Relaxed structures: Ag2TeS2Se

In Ag2TeS2Se, one Te atom in 8 was replaced by Bi or Po. All runs used one cell of 48 atoms, in which the atoms and the lattice relaxed.

Ag2TeS2Se (Cc), relaxed in r2SCAN (our DFT code):
{"group": "Cc", "cell": {"a": 6.964, "b": 11.776, "c": 8.025, "beta": 115.27}, "sites": [["Ag", "4a", 0.4814, 0.2083, 0.0195], ["Ag", "4a", 0.4976, 0.4441, 0.5042], ["S", "4a", 0.2282, 0.034, 0.8187], ["S", "4a", 0.2633, 0.2731, 0.3902], ["Se", "4a", 0.2175, 0.3753, 0.8536], ["Te", "4a", 0.4678, 0.1074, 0.5103]]}

Ag2TeS2Se (Cc), relaxed in PBEsol (our DFT code):
{"group": "Cc", "cell": {"a": 6.905, "b": 11.592, "c": 7.511, "beta": 114.57}, "sites": [["Ag", "4a", 0.4828, 0.2158, 0.0131], ["Ag", "4a", 0.4898, 0.4388, 0.5054], ["S", "4a", 0.2289, 0.042, 0.8152], ["S", "4a", 0.2638, 0.2683, 0.3828], ["Se", "4a", 0.2189, 0.3818, 0.8507], ["Te", "4a", 0.4718, 0.1005, 0.5294]]}

Ag2TeS2Se (Cc), relaxed in HSE06 (VASP):
{"group": "Cc", "cell": {"a": 6.973, "b": 11.825, "c": 8.121, "beta": 114.86}, "sites": [["Ag", "4a", 0.2499, 0.3022, 0.4998], ["Ag", "4a", 0.2884, 0.046, 0.0189], ["S", "4a", 0.3407, 0.2213, 0.8217], ["S", "4a", 0.3786, 0.4744, 0.3921], ["Se", "4a", 0.3925, 0.1222, 0.3563], ["Te", "4a", 0.2905, 0.3619, 0.0077]]}

Bi substituting for Te in Ag2TeS2Se (Cc), 1 in 8, relaxed in r2SCAN (our DFT code):
48
Lattice="6.8566 5.8061 -6.9726 6.89 -5.9376 -7.0662 -7.1197 5.8372 -7.1866" pbc="T T T"
S 7.157 5.283 -18.951
Ag 4.879 5.017 -17.619
Ag 8.207 3.178 -17.51
S 5.471 6.226 -15.416
Se 1.74 4.391 -15.266
S 1.981 8.521 -15.126
S 5.49 2.614 -14.946
Ag 6.756 0.614 -14.139
Ag 3.043 2.482 -14.068
Ag 3.145 6.545 -14.147
Ag -0.312 8.214 -14.108
Te 6.487 4.555 -14.031
Ag 10.031 2.36 -13.942
S 7.296 -0.552 -11.896
S 3.751 5.355 -11.915
Se 3.591 1.357 -11.702
Se 0.025 7.197 -11.681
Se 10.577 1.307 -11.547
S 0.28 3.083 -11.473
S 7.315 3.058 -11.389
Ag 5.042 -0.783 -10.593
Te 1.291 1.151 -10.578
Ag 1.457 5.108 -10.595
Ag -2.15 3.27 -10.494
Ag 4.894 3.302 -10.492
Te -2.266 7.013 -10.509
Te 4.781 6.975 -10.481
Ag 8.346 -2.661 -10.428
Te 8.283 1.091 -10.438
S -4.878 6.471 -8.531
S 2.149 6.242 -8.373
S 5.54 0.351 -8.332
Se 1.915 -1.478 -8.181
Se -1.472 4.459 -8.217
Se 5.434 4.327 -8.073
S 5.602 -3.266 -7.858
S 2.134 2.62 -7.861
Ag 6.903 -5.308 -7.118
Te 3.13 4.563 -6.965
Te 6.556 -1.313 -6.942
Ag 3.331 0.622 -6.938
Ag -0.324 2.515 -6.94
Bi -3.824 4.701 -6.928
S 3.816 -0.489 -4.694
Se 0.224 1.335 -4.618
S -3.096 3.137 -4.362
S 3.888 3.13 -4.256
Ag 1.536 -0.929 -3.147

Bi substituting for Te in Ag2TeS2Se (Cc), 1 in 8, relaxed in PBEsol (our DFT code) (doubtful: it relaxed to a cell whose proportions differ from the given one's by over 8%):
48
Lattice="6.2323 5.7992 -5.9653 6.2316 -5.812 -5.9771 -7.1788 5.798 -6.8708" pbc="T T T"
S 5.873 5.099 -16.782
Ag 3.568 4.714 -15.453
Ag 6.955 2.952 -15.166
S 1.248 8.638 -13.884
Se 1.153 4.619 -13.788
S 4.454 6.551 -13.66
S 4.603 2.977 -13.633
Ag -1.167 1.056 -12.581
Ag -1.08 8.621 -12.561
Ag 2.275 2.712 -12.428
Ag 2.127 6.819 -12.35
Ag 5.509 1.09 -12.144
Te 5.458 4.845 -12.133
Ag 8.909 2.797 -11.874
Se -0.287 6.913 -10.743
S -0.387 2.857 -10.585
S 3.019 5.091 -10.585
Se 3.028 1.163 -10.456
S 6.389 -0.798 -10.425
S 6.456 2.795 -10.245
Se 9.771 1.07 -10.019
Te -2.725 6.746 -9.49
Ag -2.681 2.988 -9.353
Ag 0.737 4.734 -9.291
Te 0.616 0.986 -9.248
Ag 4.08 -1.05 -9.04
Ag 4.152 2.976 -8.965
Te 4.024 6.766 -9.035
Ag 7.483 -2.783 -8.864
Te 7.362 0.907 -8.828
S -5.134 6.612 -8.063
Se -1.601 4.765 -7.617
S 1.634 6.543 -7.497
Se 1.624 -1.107 -7.372
S 1.72 2.939 -7.378
S 4.932 0.678 -7.299
S 5.005 -2.889 -7.075
Se 5.03 4.675 -7.142
Bi -4.128 4.846 -6.374
Ag -0.661 2.813 -6.18
Ag 2.638 1.063 -5.947
Te 2.59 4.837 -5.936
Te 5.926 -0.991 -5.71
S -3.158 2.868 -4.376
Se 0.195 1.116 -4.337
S 3.485 -0.734 -4.203
S 3.603 2.84 -4.066
Ag 1.184 -1.078 -2.856

Po substituting for Te in Ag2TeS2Se (Cc), 1 in 8, relaxed in r2SCAN (our DFT code):
48
Lattice="6.9377 5.8876 -7.1917 6.9394 -5.8983 -7.2008 -7.0371 5.889 -7.2624" pbc="T T T"
Ag 5.098 5.204 -18.029
Ag 8.356 3.376 -17.834
S 5.627 6.282 -15.755
Se 1.898 4.425 -15.537
S 5.63 2.67 -15.219
S 2.102 8.52 -15.226
Ag 6.9 0.661 -14.419
Ag 3.368 6.516 -14.443
Ag 3.208 2.482 -14.345
Te 6.621 4.625 -14.341
Ag 10.17 2.448 -14.244
S 0.428 -0.429 -12.181
S 7.408 -0.398 -12.128
S 3.882 5.49 -12.138
Se 3.701 1.449 -11.921
Se 0.175 7.338 -11.886
Se 10.688 1.455 -11.828
S 0.401 3.19 -11.647
S 7.405 3.215 -11.6
Ag 5.187 -0.653 -10.801
Te 1.421 1.245 -10.779
Ag 1.614 5.218 -10.813
Te -2.108 7.146 -10.751
Te 4.908 7.151 -10.753
Ag 8.462 -2.482 -10.692
Te 8.4 1.262 -10.708
Ag -2.012 3.421 -10.695
Ag 4.982 3.429 -10.718
S -4.84 6.362 -8.567
S 5.641 0.399 -8.499
S 2.204 6.294 -8.545
Se 1.969 -1.47 -8.26
Se -1.469 4.441 -8.297
Se 5.48 4.412 -8.275
S 5.637 -3.212 -7.994
S 2.201 2.667 -8.041
Ag 6.886 -5.234 -7.205
Te 3.2 4.619 -7.155
Te 6.662 -1.272 -7.125
Ag 3.398 0.656 -7.149
Ag 6.742 2.436 -7.064
Ag -0.213 2.461 -7.132
Po -3.8 4.65 -7.057
S 3.93 -0.414 -4.881
Se 0.239 1.466 -4.706
S 3.942 3.207 -4.391
S -3.079 3.241 -4.345
Ag 1.669 -0.661 -3.531

Po substituting for Te in Ag2TeS2Se (Cc), 1 in 8, relaxed in PBEsol (our DFT code):
48
Lattice="6.724 5.7805 -6.6232 6.7292 -5.8157 -6.6485 -7.118 5.786 -6.9721" pbc="T T T"
S 6.909 5.263 -18.098
Ag 4.608 5.031 -16.848
Ag 7.956 3.222 -16.679
S 5.266 6.254 -14.74
Se 1.6 4.4 -14.594
S 1.805 8.422 -14.364
S 5.289 2.663 -14.271
Ag 2.98 6.466 -13.497
Ag 6.47 0.696 -13.416
Ag 2.919 2.504 -13.445
Ag 9.82 2.472 -13.261
Te 6.236 4.609 -13.234
S 3.619 5.277 -11.364
S 7.098 -0.522 -11.295
Se -0.049 7.13 -11.198
Se 3.437 1.335 -11.139
Se 10.359 1.33 -10.953
S 0.188 3.074 -10.999
S 7.116 3.073 -10.824
Ag -2.189 3.254 -10.166
Ag 1.331 5.059 -10.132
Ag 4.838 -0.732 -10.048
Te 1.133 1.138 -9.963
Ag 4.749 3.265 -10.003
Te -2.344 6.927 -10.021
Ag 8.199 -2.551 -9.927
Te 4.61 6.92 -9.878
Te 8.064 1.129 -9.783
S -4.955 6.363 -8.225
S 2.015 6.274 -8.019
S 5.447 0.477 -7.919
Se -1.593 4.434 -7.885
Se 1.806 -1.38 -7.773
Se 5.282 4.412 -7.685
S 2.039 2.668 -7.563
S 5.46 -3.117 -7.477
Ag 3.175 0.693 -6.668
Ag -0.339 2.495 -6.745
Ag 6.631 -5.093 -6.627
Po -3.942 4.667 -6.622
Ag 6.57 2.48 -6.548
Te 2.982 4.619 -6.526
Te 6.429 -1.181 -6.443
S 3.818 -0.509 -4.547
Se 0.168 1.359 -4.434
S -3.108 3.116 -4.204
S 3.844 3.087 -4.101
Ag 1.529 -0.73 -3.32

Po substituting for Te in Ag2TeS2Se (Cc), 1 in 8, relaxed in HSE06 (VASP):
48
Lattice="7.02 5.9236 -7.3811 7.0169 -5.9093 -7.3747 -6.9749 5.9191 -7.3178" pbc="T T T"
Ag 5.321 5.298 -18.411
Ag 8.546 3.481 -18.217
S 5.797 6.26 -16.042
Se 2.018 4.425 -15.782
S 5.776 2.669 -15.503
S 2.244 8.545 -15.48
Ag 7.076 0.636 -14.752
Te 6.778 4.608 -14.653
Ag 3.544 6.52 -14.749
Ag 3.343 2.449 -14.617
Ag 10.322 2.429 -14.572
S 0.554 -0.349 -12.358
S 7.543 -0.313 -12.371
S 4.015 5.596 -12.358
Se 3.791 1.511 -12.126
Se 10.785 1.523 -12.097
Se 0.261 7.426 -12.063
S 0.511 3.25 -11.829
S 7.522 3.275 -11.845
Ag 5.328 -0.595 -11.052
Te 1.538 1.32 -10.987
Te 8.525 1.343 -10.982
Ag 5.087 3.523 -10.95
Ag 1.757 5.303 -11.043
Te 5.026 7.249 -11
Ag 8.568 -2.411 -10.947
Ag -1.909 3.51 -10.855
Te -1.993 7.243 -10.933
S 5.744 0.345 -8.669
S 2.301 6.265 -8.684
S -4.756 6.327 -8.644
Se 2.015 -1.504 -8.384
Se -1.426 4.429 -8.389
Se 5.532 4.4 -8.441
S 5.713 -3.244 -8.159
S 2.267 2.657 -8.173
Ag 6.989 -5.292 -7.421
Te 6.748 -1.32 -7.32
Ag 3.506 0.623 -7.336
Ag 6.814 2.398 -7.25
Te 3.279 4.592 -7.321
Ag -0.157 2.421 -7.247
Po -3.731 4.621 -7.162
S 3.997 -0.338 -4.98
Se 0.249 1.516 -4.757
S 3.982 3.259 -4.485
S -3.037 3.286 -4.383
Ag 1.748 -0.609 -3.646
